Relaxed structures: Sr6TaO8

In Sr6TaO8, one Sr atom in 12 was replaced by Na, Ca or Pb. All runs used one cell of 30 atoms, in which the atoms and the lattice relaxed.

Sr6TaO8 (Fm-3m), relaxed in r2SCAN:
{"group": "Fm-3m", "cell": {"a": 10.181}, "sites": [["O", "8c", 0.25, 0.25, 0.25], ["O", "24e", 0, 0, 0.1977], ["Sr", "24d", 0, 0.25, 0.25], ["Ta", "4a", 0, 0, 0]]}

Sr6TaO8 (Fm-3m), relaxed in PBEsol:
{"group": "Fm-3m", "cell": {"a": 10.076}, "sites": [["O", "8c", 0.25, 0.25, 0.25], ["O", "24e", 0, 0, 0.2009], ["Sr", "24d", 0, 0.25, 0.25], ["Ta", "4a", 0, 0, 0]]}

Sr6TaO8 (Fm-3m), relaxed in HSE06:
{"group": "Fm-3m", "cell": {"a": 10.183}, "sites": [["O", "8c", 0.25, 0.25, 0.25], ["O", "24e", 0, 0, 0.197], ["Sr", "24d", 0, 0.25, 0.25], ["Ta", "4a", 0, 0, 0]]}

Na substituting for Sr in Sr6TaO8 (Fm-3m), 1 in 12, relaxed in r2SCAN:
{"group": "C2/m", "cell": {"a": 10.147, "b": 10.052, "c": 10.138, "beta": 90.04}, "sites": [["Na", "2b", 0, 0.5, 0], ["O", "4g", 0, 0.2472, 0], ["O", "4h", 0, 0.2506, 0.5], ["O", "4i", 0.0505, 0, 0.2514], ["O", "4i", 0.0527, 0.5, 0.7455], ["O", "4i", 0.2457, 0, 0.0524], ["O", "4i", 0.2487, 0, 0.45], ["O", "8j", 0.2494, 0.2987, 0.7502], ["Sr", "2a", 0, 0, 0], ["Sr", "2c", 0, 0, 0.5], ["Sr", "2d", 0, 0.5, 0.5], ["Sr", "4e", 0.25, 0.25, 0], ["Sr", "4f", 0.25, 0.25, 0.5], ["Sr", "8j", 0.002, 0.2565, 0.2451], ["Ta", "4i", 0.2498, 0.5, 0.7523]]}

Na substituting for Sr in Sr6TaO8 (Fm-3m), 1 in 12, relaxed in PBEsol:
{"group": "C2/m", "cell": {"a": 10.072, "b": 9.973, "c": 10.061, "beta": 90.18}, "sites": [["Na", "2b", 0, 0.5, 0], ["O", "4g", 0, 0.2474, 0], ["O", "4h", 0, 0.25, 0.5], ["O", "4i", 0.0483, 0, 0.2515], ["O", "4i", 0.0514, 0.5, 0.7448], ["O", "4i", 0.245, 0, 0.0511], ["O", "4i", 0.2486, 0, 0.4521], ["O", "8j", 0.2494, 0.2968, 0.75], ["Sr", "2a", 0, 0, 0], ["Sr", "2c", 0, 0, 0.5], ["Sr", "2d", 0, 0.5, 0.5], ["Sr", "4e", 0.25, 0.25, 0], ["Sr", "4f", 0.25, 0.25, 0.5], ["Sr", "8j", 0.0018, 0.2563, 0.2453], ["Ta", "4i", 0.2498, 0, 0.2483]]}

Na substituting for Sr in Sr6TaO8 (Fm-3m), 1 in 12, relaxed in HSE06:
{"group": "C2/m", "cell": {"a": 10.145, "b": 10.044, "c": 10.135, "beta": 90.09}, "sites": [["Na", "2b", 0, 0.5, 0], ["O", "4g", 0, 0.2468, 0], ["O", "4h", 0, 0.2508, 0.5], ["O", "4i", 0.0507, 0, 0.2517], ["O", "4i", 0.0535, 0.5, 0.7448], ["O", "4i", 0.2449, 0, 0.0531], ["O", "4i", 0.2482, 0, 0.4496], ["O", "8j", 0.2495, 0.2991, 0.7502], ["Sr", "2a", 0, 0, 0], ["Sr", "2c", 0, 0, 0.5], ["Sr", "2d", 0, 0.5, 0.5], ["Sr", "4e", 0.25, 0.25, 0], ["Sr", "4f", 0.25, 0.25, 0.5], ["Sr", "8j", 0.0019, 0.2567, 0.2449], ["Ta", "4i", 0.2498, 0, 0.248]]}

Ca substituting for Sr in Sr6TaO8 (Fm-3m), 1 in 12, relaxed in r2SCAN:
{"group": "C2/m", "cell": {"a": 10.137, "b": 10.102, "c": 10.146, "beta": 90.73}, "sites": [["Ca", "2d", 0, 0.5, 0.5], ["O", "4g", 0, 0.2504, 0], ["O", "4h", 0, 0.2563, 0.5], ["O", "4i", 0.0461, 0.5, 0.7401], ["O", "4i", 0.0558, 0, 0.2556], ["O", "4i", 0.2416, 0.5, 0.5454], ["O", "4i", 0.2454, 0.5, 0.9431], ["O", "8j", 0.2488, 0.3011, 0.7475], ["Sr", "2a", 0, 0, 0], ["Sr", "2b", 0, 0.5, 0], ["Sr", "2c", 0, 0, 0.5], ["Sr", "4e", 0.25, 0.25, 0], ["Sr", "4f", 0.25, 0.25, 0.5], ["Sr", "8j", 0.0013, 0.2512, 0.2516], ["Ta", "4i", 0.2463, 0.5, 0.7458]]}

Ca substituting for Sr in Sr6TaO8 (Fm-3m), 1 in 12, relaxed in PBEsol:
{"group": "C2/m", "cell": {"a": 10.036, "b": 10.006, "c": 10.037, "beta": 90.62}, "sites": [["Ca", "2d", 0, 0.5, 0.5], ["O", "4g", 0, 0.2503, 0], ["O", "4h", 0, 0.2573, 0.5], ["O", "4i", 0.0445, 0.5, 0.742], ["O", "4i", 0.0512, 0, 0.2537], ["O", "4i", 0.2434, 0.5, 0.5439], ["O", "4i", 0.2473, 0.5, 0.9481], ["O", "8j", 0.2489, 0.2981, 0.7485], ["Sr", "2a", 0, 0, 0], ["Sr", "2b", 0, 0.5, 0], ["Sr", "2c", 0, 0, 0.5], ["Sr", "4e", 0.25, 0.25, 0], ["Sr", "4f", 0.25, 0.25, 0.5], ["Sr", "8j", 0.0014, 0.2517, 0.2514], ["Ta", "4i", 0.2473, 0.5, 0.7468]]}

Ca substituting for Sr in Sr6TaO8 (Fm-3m), 1 in 12, relaxed in HSE06:
{"group": "C2/m", "cell": {"a": 10.145, "b": 10.105, "c": 10.165, "beta": 90.69}, "sites": [["Ca", "2d", 0, 0.5, 0.5], ["O", "4g", 0, 0.2505, 0], ["O", "4h", 0, 0.2554, 0.5], ["O", "4i", 0.0465, 0.5, 0.7387], ["O", "4i", 0.0577, 0, 0.2575], ["O", "4i", 0.241, 0.5, 0.5451], ["O", "4i", 0.244, 0.5, 0.9402], ["O", "8j", 0.2487, 0.302, 0.7462], ["Sr", "2a", 0, 0, 0], ["Sr", "2b", 0, 0.5, 0], ["Sr", "2c", 0, 0, 0.5], ["Sr", "4e", 0.25, 0.25, 0], ["Sr", "4f", 0.25, 0.25, 0.5], ["Sr", "8j", 0.0012, 0.2508, 0.2517], ["Ta", "4i", 0.2459, 0.5, 0.7448]]}

Pb substituting for Sr in Sr6TaO8 (Fm-3m), 1 in 12, relaxed in r2SCAN:
{"group": "C2/m", "cell": {"a": 10.249, "b": 10.003, "c": 10.343, "beta": 91.72}, "sites": [["O", "4g", 0, 0.2392, 0], ["O", "4h", 0, 0.2518, 0.5], ["O", "4i", 0.0413, 0, 0.2573], ["O", "4i", 0.0688, 0.5, 0.7246], ["O", "4i", 0.2342, 0, 0.069], ["O", "4i", 0.2415, 0, 0.4594], ["O", "8j", 0.245, 0.2031, 0.2561], ["Pb", "2b", 0, 0.5, 0], ["Sr", "2a", 0, 0, 0], ["Sr", "2c", 0, 0, 0.5], ["Sr", "2d", 0, 0.5, 0.5], ["Sr", "4e", 0.25, 0.25, 0], ["Sr", "4f", 0.25, 0.25, 0.5], ["Sr", "8j", 0.0024, 0.2627, 0.2459], ["Ta", "4i", 0.2393, 0, 0.2585]]}

Pb substituting for Sr in Sr6TaO8 (Fm-3m), 1 in 12, relaxed in PBEsol:
{"group": "C2/m", "cell": {"a": 10.165, "b": 9.941, "c": 10.266, "beta": 91.55}, "sites": [["O", "4g", 0, 0.239, 0], ["O", "4h", 0, 0.2517, 0.5], ["O", "4i", 0.0407, 0, 0.2571], ["O", "4i", 0.0664, 0.5, 0.725], ["O", "4i", 0.2352, 0, 0.0669], ["O", "4i", 0.2419, 0, 0.4601], ["O", "8j", 0.2458, 0.2041, 0.2559], ["Pb", "2b", 0, 0.5, 0], ["Sr", "2a", 0, 0, 0], ["Sr", "2c", 0, 0, 0.5], ["Sr", "2d", 0, 0.5, 0.5], ["Sr", "4e", 0.25, 0.25, 0], ["Sr", "4f", 0.25, 0.25, 0.5], ["Sr", "8j", 0.0028, 0.2628, 0.2457], ["Ta", "4i", 0.2397, 0, 0.2583]]}

Pb substituting for Sr in Sr6TaO8 (Fm-3m), 1 in 12, relaxed in HSE06:
{"group": "C2/m", "cell": {"a": 10.239, "b": 9.982, "c": 10.352, "beta": 91.72}, "sites": [["O", "4g", 0, 0.2392, 0], ["O", "4h", 0, 0.2519, 0.5], ["O", "4i", 0.0415, 0, 0.2576], ["O", "4i", 0.0693, 0.5, 0.7234], ["O", "4i", 0.2341, 0, 0.0698], ["O", "4i", 0.2409, 0, 0.4592], ["O", "8j", 0.2447, 0.2031, 0.2564], ["Pb", "2b", 0, 0.5, 0], ["Sr", "2a", 0, 0, 0], ["Sr", "2c", 0, 0, 0.5], ["Sr", "2d", 0, 0.5, 0.5], ["Sr", "4e", 0.25, 0.25, 0], ["Sr", "4f", 0.25, 0.25, 0.5], ["Sr", "8j", 0.0027, 0.2631, 0.2458], ["Ta", "4i", 0.2392, 0, 0.2589]]}
